Relaxed structures: Na5Cl3I2

Biaxial strain was applied to Na5Cl3I2 in the (001) plane. Positive strain is tensile. Indices refer to the conventional cell of the ordered crystal (C2/m). The atoms and the rest of the lattice relaxed, so that the only stress is the imposed one.

Na5Cl3I2 (C2/m), -1% biaxial strain in the (001) plane, relaxed in PBE (GPAW):
{"group": "C2/m", "cell": {"a": 13.962, "b": 4.241, "c": 10.602, "beta": 119.14}, "sites": [["Cl", "2a", 0, 0, 0], ["Cl", "4i", 0.2035, 0, 0.8166], ["I", "4i", 0.1017, 0.5, 0.3923], ["Na", "2c", 0, 0, 0.5], ["Na", "4i", 0.1056, 0.5, 0.9145], ["Na", "4i", 0.2031, 0, 0.2654]]}

Na5Cl3I2 (C2/m), -0.5% biaxial strain in the (001) plane, relaxed in PBE (GPAW):
{"group": "C2/m", "cell": {"a": 14.033, "b": 4.263, "c": 10.576, "beta": 119.31}, "sites": [["Cl", "2a", 0, 0, 0], ["Cl", "4i", 0.2036, 0, 0.8162], ["I", "4i", 0.1017, 0.5, 0.3927], ["Na", "2c", 0, 0, 0.5], ["Na", "4i", 0.1058, 0.5, 0.9145], ["Na", "4i", 0.203, 0, 0.2656]]}

Na5Cl3I2 (C2/m), +0.5% biaxial strain in the (001) plane, relaxed in PBE (GPAW):
{"group": "C2/m", "cell": {"a": 14.174, "b": 4.305, "c": 10.531, "beta": 119.65}, "sites": [["Cl", "2a", 0, 0, 0], ["Cl", "4i", 0.2039, 0, 0.8155], ["I", "4i", 0.1016, 0.5, 0.3934], ["Na", "2c", 0, 0, 0.5], ["Na", "4i", 0.106, 0.5, 0.9145], ["Na", "4i", 0.2027, 0, 0.2661]]}

Na5Cl3I2 (C2/m), +1% biaxial strain in the (001) plane, relaxed in PBE (GPAW):
{"group": "C2/m", "cell": {"a": 14.245, "b": 4.327, "c": 10.511, "beta": 119.82}, "sites": [["Cl", "2a", 0, 0, 0], ["Cl", "4i", 0.204, 0, 0.8152], ["I", "4i", 0.1016, 0.5, 0.3938], ["Na", "2c", 0, 0, 0.5], ["Na", "4i", 0.1062, 0.5, 0.9145], ["Na", "4i", 0.2025, 0, 0.2662]]}

Na5Cl3I2 (C2/m), +1% biaxial strain in the (001) plane, other dimensions held, relaxed in PBE (GPAW):
{"group": "C2/m", "cell": {"a": 14.244, "b": 4.327, "c": 10.578, "beta": 119.72}, "sites": [["Cl", "2a", 0, 0, 0], ["Cl", "4i", 0.2047, 0, 0.8158], ["I", "4i", 0.1013, 0.5, 0.3935], ["Na", "2c", 0, 0, 0.5], ["Na", "4i", 0.1062, 0.5, 0.9144], ["Na", "4i", 0.2022, 0, 0.2659]]}
